Relaxed structures: FeCd2Ag

Biaxial strain was applied to FeCd2Ag in the (001) plane. Positive strain is tensile. Indices refer to the conventional cell of the ordered crystal (Cmmm). On the tetragonal axes of the simpler crystal in which Fe and Ag aren't told apart, (001) is of the type {001}. The atoms and the rest of the lattice relaxed, so that the only stress is the imposed one.

FeCd2Ag (P4/mmm), spin-polarized, relaxed in r2SCAN (VASP):
{"group": "P4/mmm", "cell": {"a": 2.919, "c": 8.201}, "sites": [["Ag", "1b", 0, 0, 0.5], ["Cd", "2h", 0.5, 0.5, 0.2377], ["Fe", "1a", 0, 0, 0]]}

FeCd2Ag (started in P4/mmm), spin-polarized, relaxed in HSE12s (our DFT code) (doubtful):
{"group": "Cmmm", "cell": {"a": 4.242, "b": 4.243, "c": 8.356}, "sites": [["Ag", "2d", 0, 0, 0.5], ["Cd", "4l", 0, 0.5, 0.2483], ["Fe", "2a", 0, 0, 0]]}

FeCd2Ag (P4/mmm), +1% biaxial strain in the (001) plane, spin-polarized, relaxed in PBEsol (our DFT code) (doubtful):
{"group": "Cmmm", "cell": {"a": 4.095, "b": 4.097, "c": 7.966}, "sites": [["Ag", "2d", 0, 0, 0.5], ["Cd", "4l", 0, 0.5, 0.2349], ["Fe", "2a", 0, 0, 0]]}

FeCd2Ag (P4/mmm), +1% biaxial strain in the (001) plane, spin-polarized, relaxed in r2SCAN (VASP):
{"group": "Cmmm", "cell": {"a": 4.168, "b": 4.17, "c": 8.058}, "sites": [["Ag", "2d", 0, 0, 0.5], ["Cd", "4l", 0, 0.5, 0.2378], ["Fe", "2a", 0, 0, 0]]}

FeCd2Ag (P4/mmm), +1% biaxial strain in the (001) plane, spin-polarized, relaxed in r2SCAN-L (VASP):
{"group": "Cmmm", "cell": {"a": 4.192, "b": 4.194, "c": 8.078}, "sites": [["Ag", "2d", 0, 0, 0.5], ["Cd", "4l", 0, 0.5, 0.2363], ["Fe", "2a", 0, 0, 0]]}

FeCd2Ag (P4/mmm), +1% biaxial strain in the (001) plane, spin-polarized, relaxed in HSE12s (our DFT code) (doubtful):
{"group": "P4/mmm", "cell": {"a": 3.031, "c": 8.258}, "sites": [["Ag", "1b", 0, 0, 0.5], ["Cd", "2h", 0.5, 0.5, 0.2487], ["Fe", "1a", 0, 0, 0]]}

FeCd2Ag (P4/mmm), +1% biaxial strain in the (001) plane, spin-polarized, relaxed in HSE06 (our DFT code) (doubtful):
{"group": "Cmmm", "cell": {"a": 4.231, "b": 4.241, "c": 8.132}, "sites": [["Ag", "2d", 0, 0, 0.5], ["Cd", "4l", 0, 0.5, 0.2435], ["Fe", "2a", 0, 0, 0]]}

FeCd2Ag (P4/mmm), +2% biaxial strain in the (001) plane, spin-polarized, relaxed in PBEsol (our DFT code):
{"group": "Cmmm", "cell": {"a": 4.135, "b": 4.137, "c": 7.835}, "sites": [["Ag", "2d", 0, 0, 0.5], ["Cd", "4l", 0, 0.5, 0.235], ["Fe", "2a", 0, 0, 0]]}

FeCd2Ag (P4/mmm), +2% biaxial strain in the (001) plane, spin-polarized, relaxed in r2SCAN (VASP):
{"group": "Cmmm", "cell": {"a": 4.209, "b": 4.211, "c": 7.917}, "sites": [["Ag", "2d", 0, 0, 0.5], ["Cd", "4l", 0, 0.5, 0.2378], ["Fe", "2a", 0, 0, 0]]}

FeCd2Ag (P4/mmm), +2% biaxial strain in the (001) plane, spin-polarized, relaxed in r2SCAN-L (VASP):
{"group": "Cmmm", "cell": {"a": 4.234, "b": 4.236, "c": 7.961}, "sites": [["Ag", "2d", 0, 0, 0.5], ["Cd", "4l", 0, 0.5, 0.2366], ["Fe", "2a", 0, 0, 0]]}

FeCd2Ag (P4/mmm), +2% biaxial strain in the (001) plane, spin-polarized, relaxed in HSE12s (our DFT code) (doubtful):
{"group": "P4/mmm", "cell": {"a": 3.061, "c": 8.13}, "sites": [["Ag", "1b", 0, 0, 0.5], ["Cd", "2h", 0.5, 0.5, 0.2489], ["Fe", "1a", 0, 0, 0]]}

FeCd2Ag (P4/mmm), +2% biaxial strain in the (001) plane, spin-polarized, relaxed in HSE06 (our DFT code) (doubtful):
{"group": "Cmmm", "cell": {"a": 4.273, "b": 4.283, "c": 8.048}, "sites": [["Ag", "2d", 0, 0, 0.5], ["Cd", "4l", 0, 0.5, 0.2439], ["Fe", "2a", 0, 0, 0]]}

FeCd2Ag (P4/mmm), +3% biaxial strain in the (001) plane, spin-polarized, relaxed in PBEsol (our DFT code):
{"group": "Cmmm", "cell": {"a": 4.176, "b": 4.178, "c": 7.71}, "sites": [["Ag", "2d", 0, 0, 0.5], ["Cd", "4l", 0, 0.5, 0.2352], ["Fe", "2a", 0, 0, 0]]}

FeCd2Ag (P4/mmm), +3% biaxial strain in the (001) plane, spin-polarized, relaxed in r2SCAN (VASP):
{"group": "Cmmm", "cell": {"a": 4.25, "b": 4.253, "c": 7.812}, "sites": [["Ag", "2d", 0, 0, 0.5], ["Cd", "4l", 0, 0.5, 0.2379], ["Fe", "2a", 0, 0, 0]]}

FeCd2Ag (P4/mmm), +3% biaxial strain in the (001) plane, spin-polarized, relaxed in r2SCAN-L (VASP):
{"group": "Cmmm", "cell": {"a": 4.275, "b": 4.277, "c": 7.811}, "sites": [["Ag", "2d", 0, 0, 0.5], ["Cd", "4l", 0, 0.5, 0.2363], ["Fe", "2a", 0, 0, 0]]}

FeCd2Ag (P4/mmm), +3% biaxial strain in the (001) plane, spin-polarized, relaxed in HSE12s (our DFT code) (doubtful):
{"group": "P4/mmm", "cell": {"a": 3.091, "c": 8.026}, "sites": [["Ag", "1b", 0, 0, 0.5], ["Cd", "2h", 0.5, 0.5, 0.2492], ["Fe", "1a", 0, 0, 0]]}

FeCd2Ag (P4/mmm), +3% biaxial strain in the (001) plane, spin-polarized, relaxed in HSE06 (our DFT code) (doubtful):
{"group": "Cmmm", "cell": {"a": 4.315, "b": 4.325, "c": 7.973}, "sites": [["Ag", "2d", 0, 0, 0.5], ["Cd", "4l", 0, 0.5, 0.2443], ["Fe", "2a", 0, 0, 0]]}

FeCd2Ag (P4/mmm), +3% biaxial strain in the (001) plane, other dimensions held, spin-polarized, relaxed in PBEsol (our DFT code) (doubtful):
{"group": "Cmmm", "cell": {"a": 4.176, "b": 4.178, "c": 8.09}, "sites": [["Ag", "2d", 0, 0, 0.5], ["Cd", "4l", 0, 0.5, 0.2345], ["Fe", "2a", 0, 0, 0]]}

FeCd2Ag (P4/mmm), +3% biaxial strain in the (001) plane, other dimensions held, spin-polarized, relaxed in r2SCAN (VASP):
{"group": "Cmmm", "cell": {"a": 4.25, "b": 4.253, "c": 8.205}, "sites": [["Ag", "2d", 0, 0, 0.5], ["Cd", "4l", 0, 0.5, 0.2375], ["Fe", "2a", 0, 0, 0]]}

FeCd2Ag (P4/mmm), +3% biaxial strain in the (001) plane, other dimensions held, spin-polarized, relaxed in HSE12s (our DFT code) (doubtful):
{"group": "P4/mmm", "cell": {"a": 3.091, "c": 8.359}, "sites": [["Ag", "1b", 0, 0, 0.5], ["Cd", "2h", 0.5, 0.5, 0.2499], ["Fe", "1a", 0, 0, 0]]}

FeCd2Ag (P4/mmm), +3% biaxial strain in the (001) plane, other dimensions held, spin-polarized, relaxed in HSE06 (our DFT code):
{"group": "Cmmm", "cell": {"a": 4.315, "b": 4.325, "c": 8.277}, "sites": [["Ag", "2d", 0, 0, 0.5], ["Cd", "4l", 0, 0.5, 0.2444], ["Fe", "2a", 0, 0, 0]]}
